Crystal record: Sn2GeSiP4 (I-4)

This crystal was derived from Hg2GeSiP4 (I-4) by replacing Hg by Pb, then replacing Pb by Sn.

How was it computed?
VASP relaxed the cell in r2SCAN, with PBE PAW potentials (Si, P, Ge_d, Sn_d), a 500 eV cutoff, Gaussian smearing of 0.1 eV. That geometry also served for the hybrid HSE06 (VASP). A copy was also relaxed with PBEsol (VASP).

Computing times, on virtual CPUs of a shared Intel Xeon server
Method | k-points | One run
r2SCAN (VASP) | 7×7×7 | not given
r2SCAN (GPAW) | 7×7×7 | 2.9 min on 6 CPUs
PBEsol (VASP) | 7×7×7 | not given
LAK (VASP) | 7×7×7 | not given
SCAN+rVV10 (VASP) | 7×7×7 | not given
HSE06 (VASP) | 6×6×6 | not given
HSE12s (VASP) | 4×4×4 | not given
One run is the wall time to compute the 8-atom cell from scratch, at fixed geometry with those k-points, plus any analysis of its bands, orbitals and charges, which differs between methods. HSE06 (VASP) takes its exact exchange from every second k-point along each axis.

A machine-learned potential finds that this structure, once disturbed, distorts and gains at least 79 meV per atom. The formation energy's elemental references include orthorhombic P. HSE06 tends to make a metal's bands too wide and its moments too large, so a GGA is often nearer to measurement. The density of states is a broadened average over interpolated bands, and can be 20% or more from the value at the Fermi level itself.

Where are the atoms?
The crystal is tetragonal (I-4). Its primitive cell in extended XYZ format, in Å:
8
Lattice="-3.2922 3.2922 4.091 3.2922 -3.2922 4.091 3.2922 3.2922 -4.091" pbc="T T T"
Si 0 3.292 2.046
P 1.696 -1.227 5.143
P 2.065 1.596 -1.052
P 1.596 4.519 1.052
P 1.227 1.696 3.039
Ge 0 0 4.091
Sn 0 0 0
Sn 3.292 0 2.046

What does the calculation predict?
Property | Method and value
Formation energy (eV/atom) | r2SCAN gives 0.120, PBEsol gives 0.072
Volume per atom (Å³) | r2SCAN gives 22.17, PBEsol gives 21.14
Density of states at E_F (states/eV per atom) | r2SCAN gives 0.14, HSE06 gives 0.08, PBEsol gives 0.16

It has no band gap in r2SCAN, and the states at the Fermi level are mainly P p and Sn s. It has none in HSE06 either. The machine-learned potential SevenNet-l3i5 disagrees on the volume per atom, giving 24.18 Å³.

What is known of its stability?
At 0 K, the machine-learned potential SevenNet-l3i5 finds it unstable, with imaginary vibration at the zone centre (down to 37i cm⁻¹). In r2SCAN it is unstable against its elements.